Trigonal SrSc2HfO6 from first principles

SrSc2HfO6 was modelled from MgLa2HfO6 (R-3) by replacing La by Sc, then replacing Mg by Sr.

Structure relaxed by r2SCAN in our DFT code. Also run on that structure: G0W0@PBEsol (VASP) and the hybrid DD-PBE0+SOC (our DFT code). Relaxed separately: PBEsol (our DFT code).

Computing times, on virtual CPUs of a shared AMD EPYC server
Method | k-points | One run
r2SCAN (our DFT code) | 6×6×6 | 52 s on 1 CPU
PBEsol (our DFT code) | 6×6×6 | 29 s on 1 CPU
r2SCAN (our DFT code, second run) | 6×6×6 | 32 s on 1 CPU
TM (VASP) | 6×6×6 | not given
HSE06 (our DFT code) | 4×4×4 | 33 s on 2 CPUs
DD-PBE0+SOC (our DFT code) | 4×4×4 | 3.1 min on 4 CPUs
G0W0@PBEsol (VASP) | 4×4×4 | not given
QSGW (VASP) | 2×2×2 | not given
G0W0+BSE (VASP) | 5×5×5 | not given
One run is the wall time to compute the 10-atom cell from scratch, at fixed geometry with those k-points, plus any analysis of its bands, orbitals and charges, which differs between methods. One run of DD-PBE0+SOC (our DFT code) leaves out the run for its permittivity. The time of a method with +BSE in its name includes its semilocal bands and screening, but not the run whose gap it borrows.

The G0W0@PBEsol gap is rough, as its basis and k-mesh aren't fully converged. DD-PBE0 is a dielectric-dependent global hybrid on PBE, whose share of exact exchange is 1/ε∞. By the cell's electronic permittivity in r2SCAN, 1/ε∞ is 28.7%.

Band gap (eV): r2SCAN gives 5.00, G0W0@PBEsol gives 6.19, PBEsol gives 4.43, DD-PBE0+SOC gives 7.29
Formation energy (eV/atom): r2SCAN gives −3.661, PBEsol gives −3.448
Volume per atom (Å³): r2SCAN gives 15.10, PBEsol gives 14.86
Mean static permittivity: r2SCAN gives 14.4, PBEsol gives 15.4
Bulk modulus (GPa): PBEsol gives 104
Harmonic-mean electron mass (m_e): r2SCAN gives 1.414, PBEsol gives 1.347

In r2SCAN the valence edge is mainly O p. QSGW tends to overestimate gaps. The self-consistent QSGW in the program VASP gives a band gap of 7.72 eV. Excitons were added by the Bethe-Salpeter equation (G0W0+BSE, in VASP), on PBEsol bands moved rigidly to the gap of G0W0@PBEsol. In tests, such excitons' binding energies lay up to 35% above those of published calculations. The ions are held still. In a polar crystal their screening weakens the real binding, at times severalfold if it is well under 1 eV. The equation's k-mesh and limited bands can put its refractive index 5% off, or 10% near the absorption edge. Too narrow a borrowed gap puts the excitons too low by as much, and an index too high. In G0W0+BSE, the lowest direct exciton's binding energy is 0.96 eV, the lowest bright exciton's energy is 5.44 eV and the mean refractive index at 589 nm is 1.98. The binding energy counts from the smallest direct gap, and that exciton is dark or weak.

At 0 K, r2SCAN finds no imaginary vibration at the zone centre.

The crystal is trigonal (R-3). Its primitive cell in POSCAR format:
SrSc2HfO6
1.0
2.7299 1.5761 5.8505
-2.7299 1.5761 5.8505
0 -3.1522 5.8505
O Sr Sc Hf
6 1 2 1
Direct
0.2176 0.5822 0.8802
0.7824 0.4178 0.1198
0.8802 0.2176 0.5822
0.1198 0.7824 0.4178
0.5822 0.8802 0.2176
0.4178 0.1198 0.7824
0 0 0
0.1843 0.1843 0.1843
0.8157 0.8157 0.8157
0.5 0.5 0.5

Sr has 6 O at 2.55 Å; Hf has 6 O at 2.10 Å; Sc has 6 O at 2.06 to 2.21 Å.